Relaxed structures: Ni6In2SnSb

One point defect at a time was put into Ni6In2SnSb: Ni vacancy (next to 2 In, 6 Ni, 2 Sb and 1 Sn); In vacancy (site 1 of 2). The perfect cell has 30 atoms. Its lattice was held, and the atoms relaxed.

A neutral Ni vacancy (next to 2 In, 6 Ni, 2 Sb and 1 Sn) in Ni6In2SnSb (Pmm2), 30-atom cell, relaxed in r2SCAN:
29
Lattice="-4.1543 -5.1437 0 0 0 -7.1954 8.3086 -5.1437 0" pbc="T T T"
In 6.222 -5.202 -7.178
In -2.068 -5.085 -7.178
Ni 4.157 -8.986 -6.01
Ni 0.001 -6.469 -6.016
Ni 4.154 -6.463 -6.01
Ni 0.001 -3.824 -6.01
Ni 4.154 -3.818 -6.016
Ni -0.002 -1.301 -6.01
Sn -2.077 -2.572 -5.011
Sn 2.099 -7.722 -4.798
Sn 2.055 -2.565 -4.798
In 0.011 -5.145 -3.612
In 4.143 -5.142 -3.612
Ni 4.154 -2.572 -3.585
In 0 0 -3.602
Ni 4.211 -7.709 -3.545
Ni -0.057 -2.578 -3.545
Ni 2.09 -8.976 -2.383
Ni 2.089 -6.478 -2.381
Ni 6.234 -6.453 -2.385
Ni -2.079 -3.834 -2.385
Ni 2.066 -3.81 -2.381
Ni 2.065 -1.312 -2.383
Sb 4.154 -2.572 -1.181
Sb 4.362 -7.717 -1.091
Sb -0.208 -2.57 -1.091
Ni 2.143 -7.738 -0.059
Ni 2.012 -2.549 -0.059
In 2.077 -5.144 -0.001

A neutral Ni vacancy (next to 2 In, 6 Ni, 2 Sb and 1 Sn) in Ni6In2SnSb (Pmm2), 30-atom cell, relaxed in PBEsol:
29
Lattice="-4.1391 -5.1154 0 0 0 -7.1704 8.2781 -5.1154 0" pbc="T T T"
In 6.199 -5.175 -7.157
In -2.06 -5.055 -7.157
Ni 4.134 -8.944 -5.984
Ni 0 -6.429 -5.995
Ni 4.131 -6.419 -5.984
Ni 0.008 -3.812 -5.984
Ni 4.139 -3.802 -5.995
Ni 0.005 -1.287 -5.984
Sn -2.07 -2.558 -5.005
Sn 2.093 -7.681 -4.782
Sn 2.046 -2.55 -4.782
In 0.013 -5.118 -3.595
In 4.126 -5.113 -3.595
Ni 4.139 -2.558 -3.572
In 0 0 -3.587
Ni 4.199 -7.667 -3.53
Ni -0.06 -2.564 -3.53
Ni 2.085 -8.929 -2.375
Ni 2.084 -6.439 -2.372
Ni 6.21 -6.411 -2.389
Ni -2.071 -3.82 -2.389
Ni 2.055 -3.792 -2.372
Ni 2.055 -1.302 -2.375
Sb 4.139 -2.558 -1.174
Sb 4.362 -7.676 -1.079
Sb -0.223 -2.555 -1.079
Ni 2.141 -7.697 -0.063
Ni 1.998 -2.534 -0.063
In 2.07 -5.115 -0.005

A neutral In vacancy (site 1 of 2) in Ni6In2SnSb (Pmm2), 30-atom cell, relaxed in r2SCAN:
29
Lattice="-4.1543 -5.1437 0 0 0 -7.1954 8.3086 -5.1437 0" pbc="T T T"
In 6.061 -5.176 -7.168
In 2.248 -5.111 -7.168
Ni 4.036 -9.006 -5.973
Ni 4.156 -6.525 -5.964
Ni 0.118 -6.425 -5.973
Ni 0.15 -3.794 -6.015
Ni 4.152 -3.762 -5.964
Ni -0.15 -1.35 -6.015
Sn -2.071 -2.965 -4.855
Sn 2.071 -2.179 -4.855
Sn 2.077 -7.715 -4.771
In 8.122 -5.171 -3.668
In 0.187 -5.116 -3.668
Ni 4.199 -7.706 -3.557
In 4.154 -5.144 -3.602
Ni 0 -2.572 -3.589
Ni 4.11 -2.581 -3.557
Ni 2.152 -6.455 -2.366
Ni 6.186 -6.496 -2.372
Ni -2.028 -3.864 -2.429
Ni 2.123 -3.791 -2.372
Ni 6.156 -3.832 -2.366
Ni 2.028 -1.28 -2.429
Sb 4.167 -8.207 -1.187
Sb -0.013 -7.224 -1.187
Sb 0 -2.572 -1.176
Ni 2.077 -7.715 -0.039
Ni 6.2 -7.74 -0.04
Ni 2.108 -2.547 -0.04

A neutral In vacancy (site 1 of 2) in Ni6In2SnSb (Pmm2), 30-atom cell, relaxed in PBEsol:
29
Lattice="-4.1391 -5.1154 0 0 0 -7.1704 8.2781 -5.1154 0" pbc="T T T"
In 6.039 -5.157 -7.149
In 2.239 -5.074 -7.149
Ni 4.025 -8.974 -5.958
Ni 0.114 -6.372 -5.958
Ni 0.147 -3.781 -5.998
Ni -0.147 -1.335 -5.998
Ni 4.143 -6.495 -5.949
Ni 4.136 -3.736 -5.949
Sn 2.07 -7.673 -4.756
Sn -2.063 -2.96 -4.834
Sn 2.063 -2.155 -4.834
In 0.197 -5.087 -3.646
In 4.139 -5.115 -3.599
In 8.081 -5.144 -3.646
Ni 0 -2.558 -3.581
Ni 4.182 -7.67 -3.549
Ni 4.097 -2.561 -3.549
Ni 6.157 -6.464 -2.36
Ni 2.153 -6.419 -2.353
Ni -2.019 -3.855 -2.413
Ni 2.121 -3.766 -2.36
Ni 6.125 -3.812 -2.353
Ni 2.019 -1.26 -2.413
Sb 4.15 -8.133 -1.183
Sb -0.011 -7.213 -1.183
Sb 0 -2.558 -1.179
Ni 2.07 -7.673 -0.035
Ni -2.092 -2.611 -0.036
Ni 2.092 -2.505 -0.036
